Computed properties of Ga2Al3As3Sb2 (Cm)

The starting structure is that of AlAs (F-43m), with 2/5 of the As replaced by Sb and 2/5 of the Al replaced by Ga in one ordered arrangement.

VASP relaxed the cell in PBE, with PBE PAW potentials (Al, Ga_d, As, Sb), a 450 eV cutoff, Gaussian smearing of 0.02 eV. That geometry also served for the hybrid HSE06@PBE (GPAW). A copy was also relaxed with the machine-learned potential PET-OMAD-S.

Computing times, on virtual CPUs of a shared server
Method | k-points | One run
PBE (VASP) | 6×5×6 | not given
HSE06@PBE (GPAW) | 3×3×3 | 6.8 min on 2 CPUs
PET-OMAD-S | n/a | under 1 s on 1 CPU
One run is the wall time to compute the 10-atom cell from scratch, at fixed geometry with those k-points, plus any analysis of its bands, orbitals and charges, which differs between methods.

Property | Method and value
Band gap (eV) | PBE gives 0.31, HSE06@PBE gives 0.98
Formation energy (eV/atom) | PBE gives −0.286, PET-OMAD-S gives −0.243
Volume per atom (Å³) | PBE gives 26.17, PET-OMAD-S gives 25.16
Bulk modulus (GPa) | PBE gives 56, PET-OMAD-S gives 58
Harmonic-mean electron mass (m_e) | PBE gives 0.044

In PBE the gap is nearly direct; the valence edge is mainly Sb p; the conduction edge is mainly Ga s and As s.

At 0 K, PBE finds no imaginary vibration at the zone centre.

data_Ga2Al3As3Sb2
_symmetry_space_group_name_H-M 'Cm'
_symmetry_Int_Tables_number 8
_cell_length_a 21.853
_cell_length_b 4.206
_cell_length_c 5.913
_cell_angle_alpha 90
_cell_angle_beta 105.62
_cell_angle_gamma 90
loop_
_atom_site_label
_atom_site_fract_x
_atom_site_fract_y
_atom_site_fract_z
Al1 0.9925 0 0.0128
Al2 0.3933 0 0.3791
Al3 0.6076 0 0.6286
Ga1 0.8 0 0.7876
Ga2 0.2064 0 0.1948
As1 0.8937 0 0.145
As2 0.3004 0 0.5473
As3 0.7062 0 0.9563
Sb1 0.4972 0 0.7459
Sb2 0.1026 0 0.3526